PtAl7 (C2/m)

This crystal was built from CuAl7 (C2/m; itself made from Al by substitution) by replacing Cu by Pt.

Structure relaxed by r2SCAN in our DFT code. Relaxed separately: PBEsol (our DFT code) and the machine-learned potential PET-OMat-S.

Computing times, on virtual CPUs of a shared AMD EPYC server
Method | k-points | One run
r2SCAN (our DFT code) | 8×8×9 | 70 s on 1 CPU
PBEsol (our DFT code) | 8×8×9 | 36 s on 1 CPU
SCAN (VASP) | 8×8×9 | not given
TM (VASP) | 8×8×9 | not given
HSE06 (our DFT code) | 7×7×7 | 46 s on 4 CPUs
HISS+SOC (our DFT code) | 7×7×7 | 2.7 min on 12 CPUs
PET-OMat-S | n/a | under 1 s on 1 CPU
One run is the wall time to compute the 8-atom cell from scratch, at fixed geometry with those k-points, plus any analysis of its bands, orbitals and charges, which differs between methods.

The resistivity is only the part that phonons cause in a perfect, ordered crystal, by the Boltzmann equation with harmonic phonons and no thermal expansion. In tests, half of 74 compounds measured 1.1 to 2 times r2SCAN's value, or 1.2 to 2.1 times PBEsol's, in part from their defects. A quarter measured more, carbides often several times as much, and a few about a third less than was computed. Spin-orbit coupling is left out, and can matter with Pt: in tests with Ta, W, Re, Ir and Pt, leaving it out put the resistivity 4 to 36% low. The mean over directions is the inverse of the mean conductivity, and is near a polycrystal's value.

Method | Formation energy (eV/atom) | Volume per atom (Å³) | Resistivity from phonons at 300 K (mean over directions), in μΩ cm | Bulk modulus (GPa)
r2SCAN | −0.267 | 15.36 | 10.35 | n/a
PBEsol | −0.255 | 15.44 | 11.36 | 110
PET-OMat-S | −0.233 | 15.75 | n/a | 88

It has no band gap in r2SCAN. It has none in HSE06 or HISS+SOC either.

At 0 K, r2SCAN finds no imaginary vibration in a supercell of 96 atoms.

The crystal is monoclinic (C2/m). Its primitive cell in POSCAR format:
PtAl7
1.0
4.8763 -2.7945 0.018
4.8763 2.7945 0.018
-1.6084 0 4.5014
Al Pt
7 1
Direct
0.5 0 0
0 0.5 0
0.2476 0.2476 0.4868
0.7524 0.7524 0.5132
0.5 0.5 0
0.7504 0.2496 0.5
0.2496 0.7504 0.5
0 0 0